Relaxed structures: BiFeO3

One point defect at a time was put into BiFeO3: Fe vacancy; Bi-on-Fe antisite; Bi vacancy. The perfect cell has 30 atoms. Its lattice was held, and the atoms relaxed.

A neutral Fe vacancy in BiFeO3 (R3c), 30-atom cell, spin-polarized, relaxed in r2SCAN:
29
Lattice="-2.7891 -4.8309 0 5.5783 0 0 0 0 13.8667" pbc="T T T"
O 1.664 -2.667 0.694
O 4.267 -2.056 0.694
O 2.436 -0.108 0.694
Fe 0 -3.221 1.563
Bi 2.789 -1.61 2.356
O 1.137 -4.293 3.016
O -1.497 -3.669 3.016
O 0.36 -1.7 3.016
Fe 0 0 3.893
Bi 0 -3.221 4.663
O 2.43 -3.303 5.331
O 4.435 -1.075 5.331
O 1.503 -0.453 5.331
Fe 2.789 -1.61 6.167
Bi 0 0 7.03
O 3.983 -2.747 7.607
O 1.208 -2.076 7.607
O 3.176 -0.008 7.607
Fe 0 -3.221 8.558
Bi 2.789 -1.61 9.343
O -0.956 -4.296 9.713
O 1.41 -3.511 9.713
O -0.453 -1.854 9.713
Bi 0 -3.221 11.461
O 3.16 -3.147 12.263
O 1.273 -1.163 12.263
O 3.935 -0.521 12.263
Fe 2.789 -1.61 13.216
Bi 0 0 13.632

A neutral Bi-on-Fe antisite in BiFeO3 (R3c), 30-atom cell, spin-polarized, relaxed in r2SCAN:
30
Lattice="-2.7891 -4.8309 0 5.5783 0 0 0 0 13.8667" pbc="T T T"
Bi 0 0 0.217
O 1.703 -2.748 0.798
O 4.317 -1.982 0.798
O 2.347 -0.101 0.798
Fe 0 -3.221 1.608
Bi 2.789 -1.61 2.471
O 1.111 -4.329 2.992
O -1.516 -3.629 2.992
O 0.404 -1.704 2.992
Fe 0 0 3.818
Bi 0 -3.221 4.671
O 2.392 -3.31 5.203
O 4.459 -1.104 5.203
O 1.516 -0.417 5.203
Fe 2.789 -1.61 6.062
Bi 0 0 6.849
O 3.919 -2.746 7.419
O 1.241 -2.021 7.419
O 3.208 -0.064 7.419
Fe 0 -3.221 8.335
Bi 2.789 -1.61 9.075
O -0.876 -4.403 9.771
O 1.462 -3.388 9.771
O -0.586 -1.871 9.771
Bi 0 0 10.744
Bi 0 -3.221 11.627
O 3.335 -3.259 12.446
O 1.089 -1.259 12.446
O 3.944 -0.313 12.446
Fe 2.789 -1.61 13.301

A neutral Bi vacancy in BiFeO3 (R3c), 30-atom cell, spin-polarized, relaxed in r2SCAN:
29
Lattice="-2.7891 -4.8309 0 5.5783 0 0 0 0 13.8667" pbc="T T T"
Bi 0 0 0.056
O -0.348 -4.798 0.786
O 1.54 -2.733 0.786
O -1.192 -2.13 0.786
Fe 0 -3.221 1.675
Bi 2.789 -1.61 2.632
O 1.019 -4.305 2.921
O -1.448 -3.561 2.921
O 0.429 -1.796 2.921
Fe 0 0 4.159
Bi 0 -3.221 4.728
O 2.404 -3.161 4.976
O 4.325 -1.168 4.976
O 1.638 -0.501 4.976
Fe 2.789 -1.61 6.068
O 4.067 -2.527 7.578
O 1.357 -2.259 7.578
O 2.944 -0.045 7.578
Fe 0 -3.221 8.365
Bi 2.789 -1.61 9.123
O -1.177 -4.21 9.925
O 1.445 -3.745 9.925
O -0.269 -1.707 9.925
Fe 0 0 10.77
Bi 0 -3.221 11.507
O 3.069 -3.293 12.31
O 1.192 -1.011 12.31
O 4.106 -0.526 12.31
Fe 2.789 -1.61 13.163
